Relaxed structures: SnMgO2

In SnMgO2 at 4 GPa, every Mg atom was replaced by Cu or Cd. Each began in the structure of SnMgO2, and the atoms and the lattice relaxed at 4 GPa within its symmetry.

SnCuO2 (P4mm), at 4 GPa, relaxed in PBE+D3(BJ) (VASP):
{"group": "P4mm", "cell": {"a": 3.879, "c": 3.57}, "sites": [["Cu", "1b", 0.5, 0.5, 0.8541], ["O", "2c", 0, 0.5, 0.9415], ["Sn", "1a", 0, 0, 0.2629]]}

SnCdO2 (P4mm), at 4 GPa, relaxed in PBE+D3(BJ) (VASP):
{"group": "P4mm", "cell": {"a": 3.926, "c": 3.986}, "sites": [["Cd", "1b", 0.5, 0.5, 0.7346], ["O", "2c", 0, 0.5, 0.0074], ["Sn", "1a", 0, 0, 0.2505]]}
